Relaxed structures from a DFT study of Au on Zr's site in ZrO2 (P21/c)

They can include metastable forms and reference structures, such as a clean host or a free molecule. Learned potentials proposed many of the starting structures, and made any amorphous part.

A periodic cell (AuO48Zr23, charge -1), relaxed in DD-RSH-CAM:
72
Lattice="6.0144 -5.2253 -5.2696 6.0144 5.2253 -5.2696 3.4302 0 10.5104" pbc="T T T"
O 8.515 0.852 -7.12
Zr 10.332 -0.185 -6.86
Zr 7.42 -2.76 -6.408
Zr 7.368 2.339 -6.395
O 9.083 -1.682 -6.055
O 10.952 1.269 -5.352
O 6.237 -1.302 -5.15
O 6.215 3.828 -5.153
O 11.423 -1.246 -5.124
O 8.125 1.722 -4.488
O 8.125 -3.347 -4.424
Zr 9.884 -2.342 -4.17
Zr 9.85 2.821 -4.2
Zr 4.701 -2.432 -4.109
Zr 6.937 0.198 -3.758
Zr 12.077 0.251 -3.748
O 8.68 -0.857 -3.434
O 5.367 1.261 -2.797
O 10.531 1.355 -2.76
O 5.171 -3.771 -2.634
O 5.849 -1.323 -2.528
O 10.975 -1.329 -2.502
O 5.648 3.715 -2.431
O 7.69 0.895 -1.868
O 12.854 0.892 -1.852
O 2.568 0.922 -1.85
O 7.701 -4.308 -1.662
Zr 14.52 -0.265 -1.601
Zr 4.266 -0.236 -1.55
Zr 9.391 -0.218 -1.54
Zr 6.495 -2.871 -1.145
Zr 6.484 2.376 -1.125
O 3.055 -1.74 -0.819
O 8.211 -1.696 -0.797
O 8.216 3.471 -0.838
O 10.086 1.276 -0.153
O 4.929 1.276 -0.142
O 5.366 -1.253 0.105
O 10.53 -1.269 0.116
O 7.23 -3.455 0.84
Au 1.236 0.153 0.786
O 7.252 1.714 0.788
O 12.407 1.71 0.757
Zr 8.951 -2.39 1.075
Zr 8.967 2.821 1.058
Zr 6.05 0.216 1.52
Zr 11.219 0.224 1.498
O 2.677 -0.8 1.722
O 7.769 -0.887 1.832
O 12.895 -0.908 1.798
O 7.78 4.332 1.806
O 9.68 -3.881 2.46
O 9.644 1.34 2.461
O 4.521 1.374 2.489
O 4.913 -1.343 2.726
O 10.088 -1.342 2.739
O 10.095 3.87 2.739
O 6.818 0.881 3.415
Zr 3.294 -0.168 3.699
Zr 8.519 -0.239 3.724
Zr 5.628 -2.812 4.146
Zr 5.631 2.382 4.156
O 7.35 -1.741 4.453
O 7.344 3.495 4.46
O 9.29 -4.012 5.072
O 9.24 1.231 5.098
O 4.084 1.272 5.121
O 4.51 -1.27 5.381
O 6.399 1.691 6.034
Zr 8.095 2.818 6.403
Zr 5.202 0.21 6.775
O 6.913 -0.929 7.099

A periodic cell (AuO48Zr23, charge -2, net moment 1 μB), relaxed in DD-RSH-CAM:
72
Lattice="6.0144 -5.2253 -5.2696 6.0144 5.2253 -5.2696 3.4302 0 10.5104" pbc="T T T"
O 8.516 0.854 -7.123
Zr 10.331 -0.193 -6.866
Zr 7.407 -2.79 -6.382
Zr 7.36 2.358 -6.396
O 9.096 -1.677 -6.091
O 10.971 1.249 -5.362
O 6.142 3.784 -5.252
O 6.243 -1.278 -5.155
O 11.433 -1.253 -5.139
O 8.117 -3.258 -4.453
O 8.115 1.732 -4.494
Zr 9.858 -2.342 -4.192
Zr 9.866 2.816 -4.189
Zr 4.728 -2.454 -4.136
Zr 6.934 0.206 -3.767
Zr 12.08 0.24 -3.751
O 8.691 -0.819 -3.446
O 5.366 1.263 -2.806
O 10.525 1.353 -2.764
O 5.183 -3.775 -2.635
O 5.863 -1.331 -2.537
O 10.964 -1.328 -2.508
O 5.654 3.713 -2.45
O 2.57 0.907 -1.853
O 7.687 0.897 -1.863
O 12.84 0.891 -1.862
O 7.722 -4.316 -1.644
Zr 4.267 -0.251 -1.564
Zr 14.538 -0.241 -1.581
Zr 9.392 -0.213 -1.544
Zr 6.503 -2.88 -1.148
Zr 6.476 2.375 -1.127
O 3.06 -1.741 -0.818
O 8.219 -1.702 -0.809
O 8.208 3.465 -0.819
O 4.929 1.265 -0.153
O 10.085 1.277 -0.155
O 5.377 -1.261 0.1
O 10.527 -1.264 0.116
O 7.233 -3.451 0.844
O 7.252 1.713 0.788
O 12.404 1.718 0.761
Au 1.209 0.115 0.9
Zr 8.963 -2.394 1.074
Zr 8.965 2.827 1.063
Zr 6.054 0.211 1.518
Zr 11.221 0.228 1.501
O 2.775 -0.904 1.832
O 7.788 -0.879 1.817
O 12.903 -0.894 1.779
O 7.782 4.336 1.809
O 9.688 -3.893 2.441
O 9.645 1.346 2.462
O 4.519 1.364 2.477
O 5.019 -1.35 2.747
O 10.089 -1.35 2.74
O 10.106 3.876 2.717
O 6.831 0.897 3.401
Zr 3.319 -0.2 3.706
Zr 8.526 -0.241 3.72
Zr 5.644 -2.817 4.145
Zr 5.627 2.384 4.14
O 7.287 3.528 4.446
O 7.34 -1.713 4.456
O 9.164 -3.906 5.005
O 9.236 1.219 5.091
O 4.096 1.278 5.119
O 4.505 -1.268 5.375
O 6.409 1.687 6.018
Zr 8.096 2.824 6.366
Zr 5.213 0.208 6.768
O 6.922 -0.931 7.09

A periodic cell (AuO48Zr23, charge -3), relaxed in DD-RSH-CAM:
72
Lattice="6.0144 -5.2253 -5.2696 6.0144 5.2253 -5.2696 3.4302 0 10.5104" pbc="T T T"
O 8.526 0.909 -7.206
Zr 10.304 -0.163 -6.886
Zr 7.354 -2.799 -6.422
Zr 7.341 2.401 -6.409
O 9.058 -1.603 -6.102
O 10.984 1.265 -5.377
O 6.167 3.842 -5.315
O 6.232 -1.234 -5.178
O 11.409 -1.23 -5.132
O 8.089 -3.243 -4.578
O 8.174 1.6 -4.633
Zr 9.845 -2.301 -4.233
Zr 9.852 2.786 -4.219
Zr 6.929 0.229 -3.798
Zr 12.104 0.248 -3.739
O 8.66 -0.857 -3.42
O 8.486 3.629 -3.03
O 5.394 1.297 -2.848
O 10.543 1.369 -2.788
O 5.206 -3.75 -2.654
O 5.877 -1.307 -2.546
O 10.96 -1.287 -2.514
O 5.624 3.751 -2.451
O 2.579 0.931 -1.897
O 12.838 0.933 -1.863
O 7.722 0.96 -1.9
O 7.772 -4.248 -1.616
Zr 4.274 -0.222 -1.591
Zr 9.391 -0.193 -1.551
Zr 14.587 -0.192 -1.524
Zr 6.496 -2.857 -1.158
Zr 6.523 2.433 -1.166
O 3.077 -1.745 -0.85
O 8.192 -1.647 -0.792
O 8.115 3.63 -0.612
O 4.965 1.315 -0.212
O 10.086 1.311 -0.174
O 5.359 -1.229 0.084
O 10.513 -1.242 0.097
O 12.411 1.751 0.72
O 7.236 -3.433 0.845
O 7.28 1.712 0.76
Zr 8.96 -2.366 1.064
Zr 8.962 2.877 1.103
Au 2.067 0.063 1.177
Zr 6.051 0.258 1.483
Zr 11.231 0.263 1.472
O 7.766 -0.867 1.812
O 12.899 -0.86 1.752
O 7.769 4.337 1.899
O 9.709 -3.875 2.401
O 4.539 1.418 2.437
O 9.64 1.372 2.46
O 4.969 -1.273 2.698
O 10.068 -1.317 2.708
O 10.135 3.916 2.675
O 6.844 0.957 3.365
Zr 3.306 -0.245 3.727
Zr 8.519 -0.206 3.699
Zr 5.65 -2.789 4.118
Zr 5.638 2.419 4.126
O 7.297 -1.635 4.438
O 7.257 3.602 4.465
O 9.113 -3.789 4.916
O 4.117 1.285 5.095
O 9.22 1.258 5.069
O 4.502 -1.255 5.343
O 6.44 1.721 5.991
Zr 8.19 -2.465 6.331
Zr 8.146 2.899 6.315
Zr 5.251 0.237 6.73
O 6.947 -0.907 7.062
